Relaxed structures: CoPdNi2

Films of CoPdNi2 with (010) faces were cut to different thicknesses. Each has the bulk's composition, and bare surfaces. Indices refer to the conventional cell of the ordered crystal (C2/m). On the hexagonal axes of the simpler crystal in which Co and Pd aren't told apart, (010) is of the type {11-20}. The in-plane lattice was held at the bulk's, and all atoms relaxed.

The (010) surface of CoPdNi2 (C2/m), 3.9 Å film, spin-polarized, relaxed in PBE:
12
Lattice="4.4841 0 0 -1.545 8.3414 0 0 0 15.6018" pbc="T T F"
Pd 2.242 0 6.439
Ni 0.624 2.05 6.642
Ni 2.315 6.291 6.642
Co -0.773 4.171 6.679
Co 0 0 7.801
Ni 2.954 2.084 7.801
Pd 1.47 4.171 7.801
Ni -0.015 6.258 7.801
Co -0.773 4.171 8.923
Ni 0.624 2.05 8.96
Ni 2.315 6.291 8.96
Pd 2.242 0 9.163

The (010) surface of CoPdNi2 (C2/m), 5.2 Å film, spin-polarized, relaxed in PBE:
16
Lattice="4.4841 0 0 -1.545 8.3414 0 0 0 16.9027" pbc="T T F"
Pd 2.242 0 6.398
Ni 0.66 2.031 6.702
Co -0.773 4.171 6.749
Ni 2.28 6.31 6.702
Pd 1.47 4.171 7.739
Co 0 0 7.777
Ni 2.993 2.082 7.753
Ni -0.054 6.26 7.753
Ni 0.718 2.089 9.15
Co -0.773 4.171 9.126
Ni 2.221 6.252 9.15
Pd 2.242 0 9.164
Co 0 0 10.154
Ni 3.052 2.139 10.201
Ni -0.113 6.202 10.201
Pd 1.47 4.171 10.504

The (010) surface of CoPdNi2 (C2/m), 6.5 Å film, spin-polarized, relaxed in PBE:
20
Lattice="4.4841 0 0 -1.545 8.3414 0 0 0 18.2037" pbc="T T F"
Pd 2.242 0 6.447
Ni 0.642 2.025 6.7
Co -0.773 4.171 6.703
Ni 2.297 6.317 6.7
Pd 1.47 4.171 7.693
Co 0 0 7.819
Ni 2.992 2.116 7.791
Ni -0.053 6.225 7.791
Pd 2.242 0 9.102
Ni 0.672 2.08 9.102
Co -0.773 4.171 9.102
Ni 2.268 6.261 9.102
Co 0 0 10.384
Ni 2.992 2.116 10.413
Ni -0.053 6.225 10.413
Pd 1.47 4.171 10.51
Ni 0.642 2.025 11.504
Co -0.773 4.171 11.501
Ni 2.297 6.317 11.504
Pd 2.242 0 11.757

The (010) surface of CoPdNi2 (C2/m), 7.8 Å film, spin-polarized, relaxed in PBE:
24
Lattice="4.4841 0 0 -1.545 8.3414 0 0 0 19.5046" pbc="T T F"
Pd 2.242 0 6.417
Ni 0.647 2.029 6.703
Co -0.773 4.171 6.715
Ni 2.292 6.312 6.703
Pd 1.47 4.171 7.71
Co 0 0 7.806
Ni 2.999 2.11 7.82
Ni -0.06 6.232 7.82
Pd 2.242 0 9.078
Ni 0.675 2.054 9.118
Co -0.773 4.171 9.095
Ni 2.265 6.288 9.118
Co 0 0 10.41
Ni 3.037 2.117 10.387
Pd 1.47 4.171 10.427
Ni -0.098 6.224 10.387
Ni 0.713 2.061 11.684
Co -0.773 4.171 11.699
Ni 2.226 6.281 11.684
Pd 2.242 0 11.795
Co 0 0 12.789
Ni 3.065 2.141 12.802
Ni -0.126 6.2 12.802
Pd 1.47 4.171 13.087
